Monoclinic TaNbMo2 from first principles

The starting structure is that of TaMo (Cmmm), with half of the Ta replaced by Nb in one ordered arrangement.

We optimised the atoms and lattice with plane-wave PBEsol in VASP, keeping the symmetry. For comparison we relaxed it with the machine-learned potential PET-MAD-S 1.6.

Computing times, on virtual CPUs of a shared server
Method | k-points | One run
PBEsol (VASP) | 13×8×7 | not given
rSCAN (Quantum ESPRESSO) | 13×8×7 | 5.3 min on 8 CPUs
PET-MAD-S 1.6 | n/a | under 1 s on 1 CPU
One run is the wall time to compute the 4-atom cell from scratch, at fixed geometry with those k-points, plus any analysis of its bands, orbitals and charges, which differs between methods.

The density of states is a broadened average over interpolated bands, and can be 20% or more from the value at the Fermi level itself. The Fermi velocity is from interpolated bands, which at times puts it 10 to 20% too low.

data_TaNbMo2
_symmetry_space_group_name_H-M 'P2/m'
_symmetry_Int_Tables_number 10
_cell_length_a 2.802
_cell_length_b 4.456
_cell_length_c 5.304
_cell_angle_alpha 90
_cell_angle_beta 99.52
_cell_angle_gamma 90
loop_
_atom_site_label
_atom_site_fract_x
_atom_site_fract_y
_atom_site_fract_z
Nb1 0 0.5 0.5
Mo1 0.2461 0 0.2497
Ta1 0.5 0.5 0

Property | PBEsol | PET-MAD-S 1.6
Formation energy (eV/atom) | −0.095 | −0.067
Volume per atom (Å³) | 16.33 | 16.77
Bulk modulus (GPa) | 238 | 154
Density of states at E_F (states/eV per atom) | 0.64 | n/a
Shear modulus (GPa) | 80 | 65
Debye temperature from elasticity (K) | 344 | 308
Highest phonon at Γ (cm⁻¹) | 243 | 202
Mean Fermi velocity (10⁵ m/s) | 6.2 | n/a

It has no band gap in PBEsol.

At 0 K, PBEsol finds no imaginary vibration at the zone centre.